Computed properties of RbKCaH4 (I4mm)

The starting structure is a calculated one from the Alexandria database (agm005057770).

Method
Our DFT code relaxed the cell in r2SCAN, with our DFT code's soft PAW datasets, plane waves to 500 eV, Gaussian smearing of 0.02 eV. A copy was also relaxed with the hybrid HSE06 (our DFT code), PBEsol (our DFT code) and the machine-learned potential SevenNet-l3i5.

Computing times, on virtual CPUs of a shared AMD EPYC server
Method | k-points | One run
r2SCAN (our DFT code) | 6×6×6 | 24 s on 1 CPU
PBEsol (our DFT code) | 6×6×6 | 14 s on 1 CPU
revTPSS (VASP) | 6×6×6 | not given
RS-DDH (VASP) | 4×4×4 | not given
HSE06 (our DFT code) | 4×4×4 | 50 s on 1 CPU
SevenNet-l3i5 | n/a | under 1 s on 1 CPU
One run is the wall time to compute the 7-atom cell from scratch, at fixed geometry with those k-points, plus any analysis of its bands, orbitals and charges, which differs between methods. One run of RS-DDH (VASP) leaves out the run for its permittivity. Semilocal runs correct the energies, forces and stresses of HSE06 (our DFT code) for a coarse k-mesh, and a single run's time leaves them out.

The HSE06 k-mesh is coarse, which can put its gap about 0.05 eV off.

Structure
data_RbKCaH4
_symmetry_space_group_name_H-M 'I4mm'
_symmetry_Int_Tables_number 107
_cell_length_a 4.441
_cell_length_b 4.441
_cell_length_c 14.477
_cell_angle_alpha 90
_cell_angle_beta 90
_cell_angle_gamma 90
loop_
_atom_site_label
_atom_site_fract_x
_atom_site_fract_y
_atom_site_fract_z
H1 0 0 0.51
H2 0 0 0.1927
H3 0 0.5 0.3471
K1 0 0 0.7039
Ca1 0 0 0.3496
Rb1 0 0 0.9994

Ca has 6 H at 2.22 to 2.32 Å.

Properties
Property | r2SCAN | HSE06 | PBEsol | SevenNet-l3i5
Band gap (eV) | 3.84 | 4.49 | 3.18 | n/a
Formation energy (eV/atom) | −0.427 | −0.361 | −0.349 | −0.321
Volume per atom (Å³) | 20.39 | 20.56 | 19.80 | 20.85
Mean static permittivity | 10.8 | n/a | 12.9 | n/a
Bulk modulus (GPa) | n/a | 19 | 20 | 19
Harmonic-mean electron mass (m_e) | 0.814 | 0.778 | 0.792 | n/a

In r2SCAN the gap is nearly direct; the valence edge is mainly H s. The hybrid RS-DDH in the program VASP disagrees on the band gap, giving 5.99 eV. Local-orbital LDA in the program CP2K disagrees on the volume per atom, giving 18.26 Å³.

Stability
At 0 K, r2SCAN finds no imaginary vibration at the zone centre, though SevenNet-l3i5 finds it unstable, with imaginary vibration in a supercell of 28 atoms (down to 53i cm⁻¹).